Relaxed structures: TiIr2In

The amount of Hf in TiIr2In was varied, by putting it in place of one Ti atom in cells of 32 and 20 atoms. In each cell the atoms and the lattice relaxed.

TiIr2In (I4/mmm), relaxed in PBEsol:
{"group": "I4/mmm", "cell": {"a": 4.158, "c": 7.15}, "sites": [["In", "2b", 0, 0, 0.5], ["Ir", "4d", 0, 0.5, 0.25], ["Ti", "2a", 0, 0, 0]]}

TiIr2In (I4/mmm), relaxed in HSE06:
{"group": "I4/mmm", "cell": {"a": 4.191, "c": 7.075}, "sites": [["In", "2b", 0, 0, 0.5], ["Ir", "4d", 0, 0.5, 0.25], ["Ti", "2a", 0, 0, 0]]}

Hf substituting for Ti in TiIr2In (I4/mmm), 12.5% Hf, relaxed in r2SCAN:
{"group": "I4/mmm", "cell": {"a": 8.421, "c": 14.287}, "sites": [["Hf", "2a", 0, 0, 0], ["In", "4d", 0, 0.5, 0.25], ["In", "4e", 0, 0, 0.2491], ["In", "8h", 0.2477, 0.2477, 0.5], ["Ir", "16n", 0, 0.2496, 0.3743], ["Ir", "16n", 0, 0.2535, 0.1263], ["Ti", "2b", 0, 0, 0.5], ["Ti", "4c", 0, 0.5, 0], ["Ti", "8f", 0.25, 0.25, 0.25]]}

Hf substituting for Ti in TiIr2In (I4/mmm), 12.5% Hf, relaxed in PBEsol:
{"group": "I4/mmm", "cell": {"a": 8.347, "c": 14.327}, "sites": [["Hf", "2a", 0, 0, 0], ["In", "4d", 0, 0.5, 0.25], ["In", "4e", 0, 0, 0.2489], ["In", "8h", 0.2476, 0.2476, 0.5], ["Ir", "16n", 0, 0.2495, 0.3742], ["Ir", "16n", 0, 0.2536, 0.1262], ["Ti", "2b", 0, 0, 0.5], ["Ti", "4c", 0, 0.5, 0], ["Ti", "8f", 0.25, 0.25, 0.25]]}

Hf substituting for Ti in TiIr2In (I4/mmm), 12.5% Hf, relaxed in HSE06:
{"group": "I4/mmm", "cell": {"a": 8.415, "c": 14.183}, "sites": [["Hf", "2a", 0, 0, 0], ["In", "4d", 0, 0.5, 0.25], ["In", "4e", 0, 0, 0.2493], ["In", "8h", 0.2478, 0.2478, 0.5], ["Ir", "16n", 0, 0.2497, 0.3743], ["Ir", "16n", 0, 0.2536, 0.1266], ["Ti", "2b", 0, 0, 0.5], ["Ti", "4c", 0, 0.5, 0], ["Ti", "8f", 0.25, 0.25, 0.25]]}

Hf substituting for Ti in TiIr2In (I4/mmm), 20% Hf, relaxed in r2SCAN:
{"group": "I4/m", "cell": {"a": 9.444, "c": 7.141}, "sites": [["Hf", "2a", 0, 0, 0], ["In", "2b", 0, 0, 0.5], ["In", "8h", 0.0979, 0.6993, 0], ["Ir", "4d", 0, 0.5, 0.25], ["Ir", "16i", 0.1017, 0.2024, 0.2548], ["Ti", "8h", 0.1006, 0.6992, 0.5]]}

Hf substituting for Ti in TiIr2In (I4/mmm), 20% Hf, relaxed in PBEsol:
{"group": "I4/m", "cell": {"a": 9.359, "c": 7.162}, "sites": [["Hf", "2a", 0, 0, 0], ["In", "2b", 0, 0, 0.5], ["In", "8h", 0.098, 0.3008, 0], ["Ir", "4d", 0, 0.5, 0.25], ["Ir", "16i", 0.1016, 0.7976, 0.2546], ["Ti", "8h", 0.1006, 0.3007, 0.5]]}

Hf substituting for Ti in TiIr2In (I4/mmm), 20% Hf, relaxed in HSE06:
{"group": "I4/m", "cell": {"a": 9.44, "c": 7.085}, "sites": [["Hf", "2a", 0, 0, 0], ["In", "2b", 0, 0, 0.5], ["In", "8h", 0.0977, 0.3004, 0], ["Ir", "4d", 0, 0.5, 0.25], ["Ir", "16i", 0.1017, 0.7974, 0.2554], ["Ti", "8h", 0.1006, 0.3009, 0.5]]}
